Relaxed structures: LaScNb2O8

One point defect at a time was put into LaScNb2O8: O vacancy (site 2 of 2); O interstitial; Cu interstitial. The perfect cell has 24 atoms. Its lattice was held, and the atoms relaxed.

LaScNb2O8 (I-4), relaxed in PBE (VASP):
{"group": "I-4", "cell": {"a": 5.246, "c": 11.15}, "sites": [["La", "2d", 0, 0.5, 0.75], ["Nb", "2b", 0, 0, 0.5], ["Nb", "2c", 0, 0.5, 0.25], ["O", "8g", 0.1588, 0.7536, 0.1568], ["O", "8g", 0.1882, 0.25, 0.5824], ["Sc", "2a", 0, 0, 0]]}

A neutral O vacancy (site 2 of 2) in LaScNb2O8 (I-4), 24-atom cell, relaxed in PBE (VASP):
23
Lattice="-2.6228 2.6228 5.5752 2.6228 -2.6228 5.5752 5.2456 5.2456 0" pbc="T T T"
Nb 2.587 2.551 0.105
O 3.893 4.384 1.8
La 5.272 2.678 2.829
Nb 2.583 5.239 2.833
O 1.897 -1.285 3.659
O 3.49 1.284 3.777
O 3.412 6.622 3.782
O 1.769 3.91 3.893
O 0.986 1.244 4.521
O 4.311 4.048 4.716
Nb 0.05 0.093 5.645
Sc 2.619 2.579 5.629
O 1.392 -1.003 6.432
O 3.859 1 6.486
O 3.957 6.461 6.509
O 1.276 4.134 6.618
O 1.322 1.674 7.149
O 3.907 3.486 7.349
Nb 0.046 2.709 8.191
La 2.616 0.011 8.356
O 3.587 3.915 10.305
O 1.658 1.179 10.431
Sc 5.166 5.203 11.043

A neutral O interstitial in LaScNb2O8 (I-4), 24-atom cell, spin-polarized, relaxed in PBE (VASP):
25
Lattice="-2.6228 2.6228 5.5752 2.6228 -2.6228 5.5752 5.2456 5.2456 0" pbc="T T T"
O 1.385 0.775 1.803
O 3.861 4.471 1.803
La 0.012 2.566 2.771
La 5.233 2.679 2.771
Nb 2.68 -0.019 2.874
Nb 2.565 5.265 2.874
O 1.601 -1.165 3.925
O 3.47 1.355 3.864
O 1.775 3.891 3.864
O 3.645 6.41 3.925
O 0.976 1.407 4.775
O 4.269 3.839 4.775
Nb 0 0 5.583
Sc 2.623 2.623 5.588
O 1.536 -1.004 6.324
O 3.71 6.249 6.324
O 3.964 0.924 6.471
O 1.282 4.322 6.471
O 1.481 1.923 7.387
O 3.765 3.323 7.387
O 0 0 7.624
O 1.561 1.322 10.16
O 3.684 3.924 10.16
Sc 0 0 11.122
Nb 2.623 2.623 11.073

A neutral Cu interstitial in LaScNb2O8 (I-4), 24-atom cell, spin-polarized, relaxed in PBE (VASP):
25
Lattice="-2.6228 2.6228 5.5752 2.6228 -2.6228 5.5752 5.2456 5.2456 0" pbc="T T T"
Sc 0 0 0.064
O 1.352 0.828 1.737
O 3.894 4.418 1.737
La 0.129 2.582 2.779
La 5.117 2.664 2.779
O 1.729 -1.286 3.756
O 3.517 6.532 3.756
O 3.491 1.333 3.889
O 1.755 3.913 3.889
O 1.039 1.367 4.681
O 4.206 3.878 4.681
Nb 0 0 5.535
Sc 2.623 2.623 5.587
O 1.458 -1.006 6.373
O 3.788 6.251 6.373
O 3.998 0.998 6.525
O 1.247 4.248 6.525
O 1.396 1.811 7.352
O 3.849 3.435 7.352
Cu 0 0 8.115
Nb 5.187 2.57 8.363
Nb 0.059 2.675 8.363
O 1.606 1.329 10.191
O 3.64 3.917 10.191
Nb 2.623 2.623 11.105
